Crystal record: Sr2AuP (R-3m)

The starting structure is a calculated one from the Alexandria database (agm003191418).

Method
We optimised the atoms and lattice with plane-wave r2SCAN in VASP, keeping the symmetry. For comparison we relaxed it with the hybrid HSE06 (VASP).

Computing times, on virtual CPUs of a shared Intel Xeon server
Method | k-points | One run
r2SCAN (VASP) | 8×8×8 | not given
r2SCAN+D3(BJ) (GPAW) | 8×8×8 | 6.6 min on 4 CPUs
rMS-RPBEl (VASP) | 8×8×8 | not given
M06-SX (VASP) | 4×4×4 | not given
HSE06 (VASP) | 4×4×4 | not given
One run is the wall time to compute the 4-atom cell from scratch, at fixed geometry with those k-points, plus any analysis of its bands, orbitals and charges, which differs between methods. Semilocal runs correct the energies, forces and stresses of M06-SX (VASP) and HSE06 (VASP) for a coarse k-mesh, and a single run's time leaves them out.

The formation energy's elemental references include orthorhombic P. A mobility here is the drift mobility that phonons alone allow, with no impurities, defects or alloy disorder; a Hall mobility can be 0.6 to 2 times that. It is from the Boltzmann equation at the r2SCAN geometry, with bands fitted to a separate HSE06 run and spin–orbit coupling added. The phonons and couplings are PBEsol's, as the program for them takes no meta-GGA. The phonons are adjusted to match the speeds of sound and zone-centre vibrations of r2SCAN (VASP), and PBEsol's permittivity is lowered by a rule tuned to measured ones. In tests with r2SCAN the mobility was 0.7 to 1.2 times the highest measured one for the purest crystals (Si, Ge, GaAs and InP). Across 33 crystals this ratio was typically 1.3, as it was with PBEsol, and between 0.8 and 5 in four cases out of five. A change of under about 10% can be numerical. The HSE06 k-mesh is coarse, which can put its gap about 0.05 eV off.

Structure
data_Sr2AuP
_symmetry_space_group_name_H-M 'R-3m'
_symmetry_Int_Tables_number 166
_cell_length_a 4.519
_cell_length_b 4.519
_cell_length_c 21.4
_cell_angle_alpha 90
_cell_angle_beta 90
_cell_angle_gamma 120
loop_
_atom_site_label
_atom_site_fract_x
_atom_site_fract_y
_atom_site_fract_z
P1 0 0 0.5
Sr1 0 0 0.2382
Au1 0 0 0

Properties
Property | Method and value
Band gap (eV) | r2SCAN gives 0.59, HSE06 gives 1.02
Formation energy (eV/atom) | r2SCAN gives −1.039, HSE06 gives −0.928
Volume per atom (Å³) | r2SCAN gives 31.53, HSE06 gives 32.25
Electron mobility at 300 K (mean over directions), in cm²/(V s) | r2SCAN gives 221

In r2SCAN the gap is indirect; the valence edge is mainly P p and Sr d. Local-orbital PBEsol+D3 in the program SIESTA disagrees on the band gap, giving 0.18 eV. LDA in the program GPAW disagrees on the band gap, giving 0.19 eV.

Stability
At 0 K, r2SCAN finds no imaginary vibration at the zone centre.